Relaxed structures: Ta3NbW2Ru2

One point defect at a time was put into Ta3NbW2Ru2: Ta-on-Ru antisite; Ru-on-W antisite. The perfect cell has 32 atoms. Its lattice was held, and the atoms relaxed.

A neutral Ta-on-Ru antisite in Ta3NbW2Ru2 (Pmm2), 32-atom cell, relaxed in r2SCAN:
32
Lattice="-6.3814 0 -6.3953 6.3814 0 -6.3953 6.3814 -6.3836 0" pbc="T T T"
Ta 4.771 -3.206 -11.175
W 3.193 -4.79 -9.59
W 6.381 -4.79 -9.592
W 0 -1.596 -9.603
W 3.191 -1.596 -9.592
Nb 4.772 -6.37 -8.016
Nb 7.991 -6.37 -8.016
Ta 1.612 -3.209 -8.006
Ta 4.795 -3.186 -7.982
Ta 7.968 -3.186 -7.982
Ru 0 -4.805 -6.391
Ru 3.19 -4.78 -6.389
Ru 6.381 -4.755 -6.388
Ru 9.572 -4.78 -6.389
Ru -3.216 -1.605 -6.389
Ta 0 -1.586 -6.404
Ru 3.216 -1.605 -6.389
Ru 6.381 -1.604 -6.391
Ta 4.768 -6.365 -4.788
Ta 7.995 -6.365 -4.788
Ta 1.61 -3.206 -4.779
Ta 4.794 -3.183 -4.799
Ta 7.969 -3.183 -4.799
Ta -4.794 -0.008 -4.812
Ta 4.794 -0.008 -4.812
W 3.188 -4.79 -3.195
W 6.381 -4.79 -3.196
W 0 -1.595 -3.191
W 3.191 -1.596 -3.197
Ta 4.77 -3.209 -1.611
Nb -1.587 -0.011 -1.603
Nb 1.587 -0.011 -1.603

A neutral Ta-on-Ru antisite in Ta3NbW2Ru2 (Pmm2), 32-atom cell, relaxed in PBEsol:
32
Lattice="-6.348 0 -6.3529 6.348 0 -6.3529 6.348 -6.3496 0" pbc="T T T"
Ta 4.747 -3.188 -11.101
W 3.176 -4.765 -9.526
W 6.348 -4.765 -9.528
W 0 -1.587 -9.541
W 3.174 -1.586 -9.528
Nb 4.748 -6.337 -7.963
Nb 7.948 -6.337 -7.963
Ta 1.602 -3.191 -7.952
Ta 4.769 -3.169 -7.928
Ta 7.927 -3.169 -7.928
Ta 0 -1.577 -6.361
Ru 0 -4.778 -6.35
Ru 3.174 -4.756 -6.348
Ru 9.522 -4.756 -6.348
Ru 6.348 -4.733 -6.346
Ru -3.196 -1.595 -6.348
Ru 3.196 -1.595 -6.348
Ru 6.348 -1.594 -6.349
Ta 4.744 -6.332 -4.757
Ta 7.952 -6.332 -4.757
Ta 4.769 -3.166 -4.768
Ta 7.927 -3.166 -4.768
Ta -4.769 -0.007 -4.782
Ta 4.769 -0.007 -4.782
Ta 1.601 -3.188 -4.748
W 3.172 -4.765 -3.173
W 6.348 -4.765 -3.174
W 0 -1.586 -3.167
W 3.174 -1.586 -3.175
Ta 4.745 -3.191 -1.599
Nb -1.579 -0.01 -1.591
Nb 1.579 -0.01 -1.591

A neutral Ru-on-W antisite in Ta3NbW2Ru2 (Pmm2), 32-atom cell, relaxed in r2SCAN:
32
Lattice="-6.3814 0 -6.3953 6.3814 0 -6.3953 6.3814 -6.3836 0" pbc="T T T"
Ta 1.595 -3.192 -11.178
Ta 4.782 -3.197 -11.18
W 3.191 -4.788 -9.591
W 6.381 -4.772 -9.593
W 0 -1.595 -9.592
W 3.209 -1.594 -9.592
Nb 4.786 -6.383 -8.014
Nb 7.976 -6.383 -8.014
Ta 1.596 -3.192 -8
Ta 4.785 -3.192 -8.001
Ru 0 -4.777 -6.389
Ru 3.192 -4.778 -6.389
Ru 6.381 -4.778 -6.389
Ru 9.571 -4.778 -6.389
Ru -3.19 -1.606 -6.389
Ru 0 -1.607 -6.363
Ru 3.19 -1.606 -6.389
Ru 6.381 -1.604 -6.413
Ta 4.783 -6.382 -4.797
Ta 7.98 -6.382 -4.797
Ta 1.599 -3.197 -4.785
Ta 4.786 -3.192 -4.783
Ta -4.785 0 -4.796
Ta 4.785 0 -4.796
W 3.191 -4.788 -3.196
W 6.381 -4.809 -3.195
Ru 0 -1.603 -3.206
W 3.172 -1.594 -3.196
Nb 4.781 -6.377 -1.619
Nb 7.982 -6.377 -1.619
Ta 1.597 -3.192 -1.606
Ta 4.785 -3.192 -1.604

A neutral Ru-on-W antisite in Ta3NbW2Ru2 (Pmm2), 32-atom cell, relaxed in PBEsol:
32
Lattice="-6.348 0 -6.3529 6.348 0 -6.3529 6.348 -6.3496 0" pbc="T T T"
Ta 1.587 -3.175 -11.104
Ta 4.758 -3.179 -11.107
W 3.174 -4.764 -9.527
W 6.348 -4.748 -9.528
W 0 -1.586 -9.528
W 3.192 -1.585 -9.527
Nb 4.761 -6.348 -7.96
Nb 7.935 -6.348 -7.96
Ta 1.588 -3.175 -7.945
Ta 4.76 -3.174 -7.946
Ru 6.348 -1.595 -6.371
Ru 0 -4.752 -6.347
Ru 3.176 -4.752 -6.347
Ru 6.348 -4.753 -6.348
Ru 9.52 -4.752 -6.347
Ru -3.173 -1.597 -6.347
Ru 0 -1.599 -6.322
Ru 3.173 -1.597 -6.347
Ta 1.588 -6.349 -4.766
Ta 4.759 -6.349 -4.767
Ta 7.937 -6.349 -4.767
Ta 11.108 -6.349 -4.766
Ta 1.59 -3.179 -4.754
Ta 4.761 -3.175 -4.751
W 3.174 -4.764 -3.174
W 6.348 -4.783 -3.174
Ru 0 -1.594 -3.184
W 3.156 -1.585 -3.175
Nb 4.756 -6.343 -1.606
Nb 7.94 -6.343 -1.606
Ta 1.588 -3.174 -1.593
Ta 4.76 -3.175 -1.592
